Relaxed structures: SrLa2HfO6

In SrLa2HfO6, every Sr atom was replaced by Ca, Ba or Pb. Each began in the structure of SrLa2HfO6, and the atoms and the lattice relaxed within its symmetry.

CaLa2HfO6 (P21/c), relaxed in LDA (VASP):
{"group": "P2_1/c", "cell": {"a": 5.701, "b": 5.919, "c": 9.961, "beta": 124.68}, "sites": [["Ca", "2c", 0, 0, 0.5], ["Hf", "2b", 0.5, 0, 0], ["La", "4e", 0.2308, 0.0535, 0.247], ["O", "4e", 0.1499, 0.1846, 0.9416], ["O", "4e", 0.2477, 0.7125, 0.9294], ["O", "4e", 0.3862, 0.0533, 0.7647]]}

BaLa2HfO6 (P21/c), relaxed in LDA (VASP):
{"group": "P2_1/c", "cell": {"a": 5.788, "b": 6.288, "c": 10.277, "beta": 123.46}, "sites": [["Ba", "2c", 0, 0, 0.5], ["Hf", "2b", 0.5, 0, 0], ["La", "4e", 0.2164, 0.038, 0.2253], ["O", "4e", 0.163, 0.1492, 0.9721], ["O", "4e", 0.2255, 0.7437, 0.8836], ["O", "4e", 0.4268, 0.1152, 0.79]]}

CaLa2HfO6 (P21/c), held on the lattice of SrLa2HfO6, relaxed in LDA (VASP):
{"group": "P2_1/c", "cell": {"a": 5.761, "b": 6.08, "c": 10.111, "beta": 124.18}, "sites": [["Ca", "2c", 0, 0, 0.5], ["Hf", "2b", 0.5, 0, 0], ["La", "4e", 0.2258, 0.0533, 0.2435], ["O", "4e", 0.1521, 0.1813, 0.9442], ["O", "4e", 0.2419, 0.718, 0.9233], ["O", "4e", 0.3919, 0.0602, 0.7678]]}
